Relaxed structures: LiScO2

In LiScO2, every Sc atom was replaced by Ga or Tl. Each began in the structure of LiScO2, and the atoms and the lattice relaxed within its symmetry.

LiScO2 (I41/amd), relaxed in SCAN (VASP):
{"group": "I4_1/amd", "origin": 2, "cell": {"a": 4.188, "c": 9.203}, "sites": [["Li", "4b", 0, 0.25, 0.375], ["O", "8e", 0, 0.25, 0.1056], ["Sc", "4a", 0, 0.25, 0.875]]}

LiScO2 (I41/amd), relaxed in rev-vdW-DF2 (CP2K):
{"group": "I4_1/amd", "origin": 2, "cell": {"a": 4.202, "c": 9.212}, "sites": [["Li", "4b", 0, 0.25, 0.375], ["O", "8e", 0, 0.25, 0.1056], ["Sc", "4a", 0, 0.25, 0.875]]}

LiGaO2 (I41/amd), relaxed in SCAN (VASP):
{"group": "I4_1/amd", "origin": 2, "cell": {"a": 4.031, "c": 8.492}, "sites": [["Ga", "4a", 0, 0.25, 0.875], ["Li", "4b", 0, 0.25, 0.375], ["O", "8e", 0, 0.25, 0.1046]]}

LiGaO2 (I41/amd), relaxed in rev-vdW-DF2 (CP2K):
{"group": "I4_1/amd", "origin": 2, "cell": {"a": 4.101, "c": 8.566}, "sites": [["Ga", "4b", 0, 0.25, 0.375], ["Li", "4a", 0, 0.25, 0.875], ["O", "8e", 0, 0.25, 0.1452]]}

LiTlO2 (I41/amd), unstable to distortion according to a learned potential, relaxed in r2SCAN (VASP):
{"group": "I4_1/amd", "origin": 2, "cell": {"a": 4.574, "c": 9.115}, "sites": [["Li", "4b", 0, 0.25, 0.375], ["O", "8e", 0, 0.25, 0.1216], ["Tl", "4a", 0, 0.25, 0.875]]}

LiTlO2 (I41/amd), unstable to distortion according to a learned potential, relaxed in PBEsol (VASP):
{"group": "I4_1/amd", "origin": 2, "cell": {"a": 4.572, "c": 9.124}, "sites": [["Li", "4a", 0, 0.25, 0.875], ["O", "8e", 0, 0.25, 0.1295], ["Tl", "4b", 0, 0.25, 0.375]]}

LiTlO2 (I41/amd), unstable to distortion according to a learned potential, relaxed in SCAN (VASP):
{"group": "I4_1/amd", "origin": 2, "cell": {"a": 4.565, "c": 9.09}, "sites": [["Li", "4b", 0, 0.25, 0.375], ["O", "8e", 0, 0.25, 0.122], ["Tl", "4a", 0, 0.25, 0.875]]}

LiTlO2 (I41/amd), unstable to distortion according to a learned potential, relaxed in rev-vdW-DF2 (CP2K):
{"group": "I4_1/amd", "origin": 2, "cell": {"a": 4.65, "c": 9.18}, "sites": [["Li", "4b", 0, 0.25, 0.375], ["O", "8e", 0, 0.25, 0.1234], ["Tl", "4a", 0, 0.25, 0.875]]}

LiTlO2 (I41/amd), held on the lattice of LiScO2, relaxed in r2SCAN (VASP):
{"group": "I4_1/amd", "origin": 2, "cell": {"a": 4.192, "c": 9.275}, "sites": [["Li", "4b", 0, 0.25, 0.375], ["O", "8e", 0, 0.25, 0.1339], ["Tl", "4a", 0, 0.25, 0.875]]}

LiTlO2 (I41/amd), held on the lattice of LiScO2, relaxed in PBEsol (VASP):
{"group": "I4_1/amd", "origin": 2, "cell": {"a": 4.176, "c": 9.214}, "sites": [["Li", "4a", 0, 0.25, 0.875], ["O", "8e", 0, 0.25, 0.1149], ["Tl", "4b", 0, 0.25, 0.375]]}

LiTlO2 (I41/amd), held on the lattice of LiScO2, relaxed in SCAN (VASP):
{"group": "I4_1/amd", "origin": 2, "cell": {"a": 4.187, "c": 9.209}, "sites": [["Li", "4b", 0, 0.25, 0.375], ["O", "8e", 0, 0.25, 0.1351], ["Tl", "4a", 0, 0.25, 0.875]]}

LiTlO2 (I41/amd), held on the lattice of LiScO2, relaxed in rev-vdW-DF2 (CP2K):
{"group": "I4_1/amd", "origin": 2, "cell": {"a": 4.202, "c": 9.212}, "sites": [["Li", "4a", 0, 0.25, 0.875], ["O", "8e", 0, 0.25, 0.1092], ["Tl", "4b", 0, 0.25, 0.375]]}
